Relaxed structures: SiC2N4

The amount of Sn in SiC2N4 was varied, by putting it in place of one Si atom in cells of 56 and 28 atoms. In each cell the atoms and the lattice relaxed.

SiC2N4 (Pn-3m), relaxed in PBEsol (our DFT code):
{"group": "Pn-3m", "origin": 2, "cell": {"a": 6.669}, "sites": [["C", "4c", 0, 0, 0.5], ["N", "8e", 0.1045, 0.1045, 0.3955], ["Si", "2a", 0.25, 0.25, 0.25]]}

SiC2N4 (Pn-3m), relaxed in PBE0 (our DFT code):
{"group": "Pn-3m", "origin": 2, "cell": {"a": 6.635}, "sites": [["C", "4c", 0, 0, 0.5], ["N", "8e", 0.1042, 0.1042, 0.3958], ["Si", "2a", 0.25, 0.25, 0.25]]}

SiC2N4 (Pn-3m), relaxed in optB88-vdW (CP2K):
{"group": "Pn-3m", "origin": 2, "cell": {"a": 6.68}, "sites": [["C", "4c", 0, 0, 0.5], ["N", "8e", 0.1046, 0.1046, 0.3954], ["Si", "2a", 0.25, 0.25, 0.25]]}

Sn substituting for Si in SiC2N4 (Pn-3m), 12.5% Sn, relaxed in PBEsol (our DFT code):
56
Lattice="6.606 -6.6812 -6.5961 6.6087 -6.6739 6.5914 -6.6007 -6.6686 6.5888" pbc="T T T"
N 8.756 -10.766 -2.486
N 2.464 -4.405 -2.354
N 4.183 -9.266 -2.132
C 8.138 -11.529 -1.782
C 1.724 -5.054 -1.654
C 4.869 -8.503 -1.494
N 0.992 -5.713 -0.957
N 5.54 -7.759 -0.823
Si 6.639 -13.238 -0.004
Si 6.629 -6.793 0.022
N 7.725 -14.188 0.859
N 0.895 -7.671 0.973
N 5.775 -12.263 1.06
C 8.412 -14.864 1.584
N -0.183 -12.262 1.624
C 8.383 -8.503 1.551
C 5.091 -11.527 1.728
C 1.616 -8.34 1.673
C 5.049 -5.121 1.755
C -1.124 -11.599 2.044
N 9.087 -9.256 2.181
N 9.129 -15.524 2.299
N 4.439 -10.771 2.408
N 2.335 -9.006 2.377
N 4.321 -4.453 2.45
N -1.988 -10.912 2.529
Si -3.178 -10.031 3.331
Si 3.265 -10.015 3.347
N 4.213 -15.614 4.112
N 2.284 -11.166 4.082
N -2.45 -8.903 4.343
N 4.042 -9.104 4.532
C 4.928 -14.967 4.838
C 1.594 -11.833 4.817
C -1.728 -8.231 5.04
C 4.508 -8.414 5.405
N 0.893 -12.515 5.523
N 0.882 -5.594 5.505
N 5.638 -14.308 5.558
N -1.034 -7.549 5.754
N 4.905 -7.743 6.35
Si 6.586 -13.351 6.565
Sn 6.583 -6.672 6.551
N -4.994 -7.811 6.711
N 1.09 -14.435 7.48
N 5.595 -12.367 7.502
N -0.807 -12.467 7.678
C -4.571 -8.447 7.669
C 4.904 -11.691 8.225
N -4.085 -9.111 8.55
N 4.21 -11.019 8.949
Si -3.291 -9.983 9.753
Si 3.244 -10.004 9.876
N 2.051 -10.908 10.646
C 1.154 -11.57 11.106
N 0.186 -12.209 11.501
